Relaxed structures: HfTiN2

Biaxial strain was applied to HfTiN2 in the (001) plane. Positive strain is tensile. Indices refer to the conventional cell of the ordered crystal (Pmmn). On the cubic axes of the simpler crystal in which Ti and Hf aren't told apart, (001) is of the type {110}. The atoms and the rest of the lattice relaxed, so that the only stress is the imposed one.

HfTiN2 (Pmmn), -1.5% biaxial strain in the (001) plane, relaxed in PBEsol (VASP):
{"group": "Pmmn", "origin": 2, "cell": {"a": 3.047, "b": 4.306, "c": 6.223}, "sites": [["Hf", "2a", 0.25, 0.25, 0.8654], ["N", "2b", 0.25, 0.75, 0.383], ["N", "2b", 0.25, 0.75, 0.8707], ["Ti", "2a", 0.25, 0.25, 0.3835]]}

HfTiN2 (Pmmn), +1.5% biaxial strain in the (001) plane, relaxed in PBEsol (VASP):
{"group": "Pmmn", "origin": 2, "cell": {"a": 3.14, "b": 4.437, "c": 6.098}, "sites": [["Hf", "2a", 0.25, 0.25, 0.8662], ["N", "2b", 0.25, 0.75, 0.3819], ["N", "2b", 0.25, 0.75, 0.8716], ["Ti", "2a", 0.25, 0.25, 0.3823]]}

HfTiN2 (Pmmn), +3% biaxial strain in the (001) plane, relaxed in PBEsol (VASP):
{"group": "Pmmn", "origin": 2, "cell": {"a": 3.187, "b": 4.503, "c": 6.045}, "sites": [["Hf", "2a", 0.25, 0.25, 0.8666], ["N", "2b", 0.25, 0.75, 0.3814], ["N", "2b", 0.25, 0.75, 0.8718], ["Ti", "2a", 0.25, 0.25, 0.3817]]}

HfTiN2 (Pmmn), +3% biaxial strain in the (001) plane, other dimensions held, relaxed in PBEsol (VASP):
{"group": "Pmmn", "origin": 2, "cell": {"a": 3.187, "b": 4.503, "c": 6.159}, "sites": [["Hf", "2a", 0.25, 0.25, 0.8658], ["N", "2b", 0.25, 0.75, 0.3804], ["N", "2b", 0.25, 0.75, 0.873], ["Ti", "2a", 0.25, 0.25, 0.3833]]}
